Relaxed structures: MgZr3Rh4

Films of MgZr3Rh4 with (11-20) faces were cut to different thicknesses. Each has the bulk's composition, and bare surfaces. Indices refer to the conventional cell of the ordered crystal (R-3m). On the cubic axes of the simpler crystal in which Mg and Zr aren't told apart, (11-20) is of the type {110}. The in-plane lattice was held at the bulk's, and all atoms relaxed.

MgZr3Rh4 (R-3m), relaxed in r2SCAN+D3(BJ)-ATM:
{"group": "R-3m", "cell": {"a": 4.582, "c": 22.407}, "sites": [["Mg", "3a", 0, 0, 0], ["Rh", "6c", 0, 0, 0.1285], ["Rh", "6c", 0, 0, 0.3789], ["Zr", "3b", 0, 0, 0.5], ["Zr", "6c", 0, 0, 0.2554]]}

The (11-20) surface of MgZr3Rh4 (R-3m), 4.6 Å film, relaxed in r2SCAN:
16
Lattice="7.9446 0.002 0 -2.6583 7.4997 0 0 0 15.2806" pbc="T T F"
Mg -1.329 3.75 6.328
Zr 3.972 0.001 6.44
Zr 1.219 1.836 6.561
Zr 4.068 5.666 6.561
Rh 6.518 0.949 6.675
Rh 3.903 2.824 6.715
Rh 1.383 4.678 6.715
Rh -1.232 6.552 6.675
Rh 2.713 0.928 8.565
Rh 0.097 2.802 8.606
Rh 5.189 4.699 8.606
Rh 2.574 6.574 8.565
Zr 5.397 1.916 8.72
Zr -0.111 5.586 8.72
Zr 2.643 3.751 8.84
Mg 0 0 8.952

The (11-20) surface of MgZr3Rh4 (R-3m), 4.6 Å film, relaxed in PBEsol:
16
Lattice="7.8819 0 0 -2.6392 7.4458 0 0 0 15.2806" pbc="T T F"
Mg -1.32 3.723 6.316
Zr 3.941 0 6.443
Zr 1.21 1.825 6.558
Zr 4.032 5.621 6.558
Rh 6.473 0.936 6.684
Rh 3.874 2.799 6.725
Rh 1.369 4.647 6.725
Rh -1.23 6.51 6.684
Rh 2.688 0.924 8.555
Rh 0.089 2.787 8.597
Rh 5.154 4.659 8.597
Rh 2.555 6.522 8.555
Zr 5.352 1.898 8.722
Zr -0.109 5.548 8.722
Zr 2.621 3.723 8.838
Mg 0 0 8.965

The (11-20) surface of MgZr3Rh4 (R-3m), 6.8 Å film, relaxed in r2SCAN:
24
Lattice="7.9446 0.002 0 -2.6583 7.4997 0 0 0 17.5611" pbc="T T F"
Mg -1.329 3.75 6.269
Zr 3.972 0.001 6.444
Zr 1.195 1.82 6.487
Zr 4.091 5.682 6.487
Rh 6.525 0.861 6.665
Rh 3.872 2.736 6.686
Rh 1.414 4.766 6.686
Rh -1.239 6.641 6.665
Mg 0 0 8.781
Rh 2.692 0.903 8.781
Zr 5.389 1.968 8.781
Rh 0.12 2.728 8.781
Zr 2.643 3.751 8.781
Rh 5.166 4.773 8.781
Zr -0.102 5.534 8.781
Rh 2.594 6.599 8.781
Rh 6.525 0.861 10.896
Rh 3.872 2.736 10.875
Rh 1.414 4.766 10.875
Rh -1.239 6.641 10.896
Zr 3.972 0.001 11.117
Zr 1.195 1.82 11.074
Zr 4.091 5.682 11.074
Mg -1.329 3.75 11.292

The (11-20) surface of MgZr3Rh4 (R-3m), 6.8 Å film, relaxed in PBEsol:
24
Lattice="7.8819 0 0 -2.6392 7.4458 0 0 0 17.5611" pbc="T T F"
Mg -1.32 3.723 6.277
Zr 3.941 0 6.458
Zr 1.189 1.813 6.501
Zr 4.054 5.632 6.501
Rh 6.474 0.856 6.675
Rh 3.842 2.719 6.696
Rh 1.4 4.727 6.696
Rh -1.231 6.59 6.675
Mg 0 0 8.781
Rh 2.672 0.898 8.781
Zr 5.345 1.952 8.781
Rh 0.115 2.713 8.781
Zr 2.621 3.723 8.781
Rh 5.128 4.733 8.781
Zr -0.103 5.494 8.781
Rh 2.571 6.548 8.781
Rh 6.474 0.856 10.887
Rh 3.842 2.719 10.865
Rh 1.4 4.727 10.865
Rh -1.231 6.59 10.887
Zr 3.941 0 11.103
Zr 1.189 1.813 11.06
Zr 4.054 5.632 11.06
Mg -1.32 3.723 11.284

The (11-20) surface of MgZr3Rh4 (R-3m), 9.1 Å film, relaxed in r2SCAN:
32
Lattice="7.9446 0.002 0 -2.6583 7.4997 0 0 0 19.8417" pbc="T T F"
Mg -1.329 3.75 6.277
Zr 3.972 0.001 6.389
Zr 1.203 1.832 6.495
Zr 4.083 5.67 6.495
Rh 6.541 0.859 6.679
Rh 3.859 2.743 6.688
Rh 1.427 4.758 6.688
Rh -1.255 6.642 6.679
Rh 2.695 0.926 8.749
Zr 5.385 1.943 8.723
Zr -0.099 5.559 8.723
Rh 2.592 6.576 8.749
Mg 0 0 8.813
Rh 0.096 2.774 8.766
Zr 2.643 3.751 8.777
Rh 5.19 4.728 8.766
Mg -1.329 3.75 11.029
Zr 3.972 0.001 11.065
Rh 6.52 0.978 11.076
Zr 1.23 1.809 11.119
Rh 3.921 2.826 11.092
Rh 1.365 4.676 11.092
Zr 4.056 5.693 11.119
Rh -1.233 6.524 11.076
Rh 2.757 1.008 13.153
Rh 0.075 2.892 13.163
Rh 5.212 4.609 13.163
Rh 2.53 6.493 13.153
Zr 5.412 1.92 13.347
Zr -0.126 5.582 13.347
Zr 2.643 3.751 13.453
Mg 0 0 13.565

The (11-20) surface of MgZr3Rh4 (R-3m), 9.1 Å film, relaxed in PBEsol:
32
Lattice="7.8819 0 0 -2.6392 7.4458 0 0 0 19.8417" pbc="T T F"
Mg -1.32 3.723 6.29
Zr 3.941 0 6.41
Zr 1.197 1.825 6.514
Zr 4.046 5.621 6.514
Rh 6.489 0.853 6.694
Rh 3.83 2.727 6.707
Rh 1.413 4.719 6.707
Rh -1.246 6.593 6.694
Rh 2.674 0.92 8.749
Zr 5.341 1.927 8.735
Zr -0.098 5.519 8.735
Rh 2.569 6.526 8.749
Mg 0 0 8.823
Rh 0.093 2.756 8.769
Zr 2.621 3.723 8.793
Rh 5.15 4.69 8.769
Zr 3.941 0 11.049
Mg -1.32 3.723 11.019
Rh 6.469 0.967 11.072
Zr 1.222 1.796 11.107
Rh 3.888 2.803 11.093
Rh 1.354 4.643 11.093
Zr 4.021 5.649 11.107
Rh -1.227 6.479 11.072
Rh 2.733 0.996 13.134
Rh 0.073 2.87 13.147
Rh 5.169 4.576 13.147
Rh 2.51 6.45 13.134
Zr 5.366 1.898 13.327
Zr -0.123 5.548 13.327
Zr 2.621 3.723 13.431
Mg 0 0 13.552

The (11-20) surface of MgZr3Rh4 (R-3m), 11.4 Å film, relaxed in r2SCAN:
40
Lattice="7.9446 0.002 0 -2.6583 7.4997 0 0 0 22.1223" pbc="T T F"
Mg -1.329 3.75 6.247
Zr 3.972 0.001 6.386
Zr 1.199 1.833 6.48
Zr 4.087 5.669 6.48
Rh 6.538 0.858 6.678
Rh 3.863 2.735 6.685
Rh 1.423 4.766 6.685
Rh -1.252 6.644 6.678
Zr 5.391 1.944 8.726
Zr 2.643 3.751 8.743
Zr -0.105 5.558 8.726
Mg 0 0 8.798
Rh 2.699 0.919 8.769
Rh 0.091 2.772 8.781
Rh 5.195 4.729 8.781
Rh 2.588 6.582 8.769
Zr 3.972 0.001 11.061
Rh 6.536 0.922 11.061
Zr 1.225 1.829 11.061
Rh 3.907 2.791 11.061
Mg -1.329 3.75 11.061
Rh 1.379 4.71 11.061
Zr 4.061 5.673 11.061
Rh -1.249 6.58 11.061
Mg 0 0 13.324
Rh 0.091 2.772 13.341
Rh 5.195 4.729 13.341
Rh 2.699 0.919 13.354
Zr 5.391 1.944 13.396
Zr 2.643 3.751 13.379
Zr -0.105 5.558 13.396
Rh 2.588 6.582 13.354
Rh 6.538 0.858 15.445
Rh 3.863 2.735 15.438
Rh 1.423 4.766 15.438
Rh -1.252 6.644 15.445
Zr 1.199 1.833 15.643
Zr 4.087 5.669 15.643
Zr 3.972 0.001 15.736
Mg -1.329 3.75 15.875

The (11-20) surface of MgZr3Rh4 (R-3m), 11.4 Å film, relaxed in PBEsol:
40
Lattice="7.8819 0 0 -2.6392 7.4458 0 0 0 22.1223" pbc="T T F"
Mg -1.32 3.723 6.271
Zr 3.941 0 6.416
Zr 1.193 1.826 6.508
Zr 4.05 5.62 6.508
Rh 6.487 0.851 6.7
Rh 3.833 2.718 6.708
Rh 1.41 4.728 6.708
Rh -1.244 6.595 6.7
Zr 5.346 1.927 8.744
Zr -0.103 5.519 8.744
Mg 0 0 8.816
Rh 2.679 0.914 8.775
Rh 0.089 2.755 8.791
Zr 2.621 3.723 8.764
Rh 5.154 4.691 8.791
Rh 2.563 6.532 8.775
Zr 3.941 0 11.061
Rh 6.482 0.914 11.061
Zr 1.218 1.815 11.061
Rh 3.873 2.769 11.061
Mg -1.32 3.723 11.061
Rh 1.37 4.677 11.061
Zr 4.025 5.631 11.061
Rh -1.239 6.532 11.061
Mg 0 0 13.306
Rh 2.679 0.914 13.347
Rh 0.089 2.755 13.331
Rh 5.154 4.691 13.331
Rh 2.563 6.532 13.347
Zr 5.346 1.927 13.378
Zr 2.621 3.723 13.358
Zr -0.103 5.519 13.378
Rh 6.487 0.851 15.422
Rh 3.833 2.718 15.414
Rh 1.41 4.728 15.414
Rh -1.244 6.595 15.422
Zr 1.193 1.826 15.614
Zr 4.05 5.62 15.614
Zr 3.941 0 15.707
Mg -1.32 3.723 15.851

The (11-20) surface of MgZr3Rh4 (R-3m), 11.4 Å film, relaxed in r2SCAN+D3(BJ)-ATM:
40
Lattice="7.9239 0.0017 0 -2.6516 7.4809 0 0 0 22.1223" pbc="T T F"
Mg -1.326 3.74 6.26
Zr 3.962 0.001 6.392
Zr 1.196 1.83 6.483
Zr 4.076 5.652 6.483
Rh 6.524 0.857 6.686
Rh 3.857 2.732 6.692
Rh 1.416 4.751 6.692
Rh -1.252 6.625 6.686
Zr 5.377 1.939 8.734
Zr 2.636 3.741 8.749
Zr -0.105 5.544 8.734
Mg 0 0 8.804
Rh 2.69 0.918 8.775
Rh 0.088 2.766 8.788
Rh 5.185 4.716 8.788
Rh 2.582 6.565 8.775
Zr 3.962 0.001 11.061
Rh 6.522 0.92 11.061
Zr 1.222 1.824 11.061
Rh 3.9 2.786 11.061
Mg -1.326 3.74 11.061
Rh 1.373 4.697 11.061
Zr 4.051 5.659 11.061
Rh -1.25 6.563 11.061
Mg 0 0 13.318
Rh 2.69 0.918 13.347
Rh 0.088 2.766 13.335
Rh 5.185 4.716 13.335
Rh 2.582 6.565 13.347
Zr 5.377 1.939 13.389
Zr 2.636 3.741 13.373
Zr -0.105 5.544 13.389
Rh 6.524 0.857 15.436
Rh 3.857 2.732 15.43
Rh 1.416 4.751 15.43
Rh -1.252 6.625 15.436
Zr 1.196 1.83 15.639
Zr 4.076 5.652 15.639
Zr 3.962 0.001 15.731
Mg -1.326 3.74 15.862
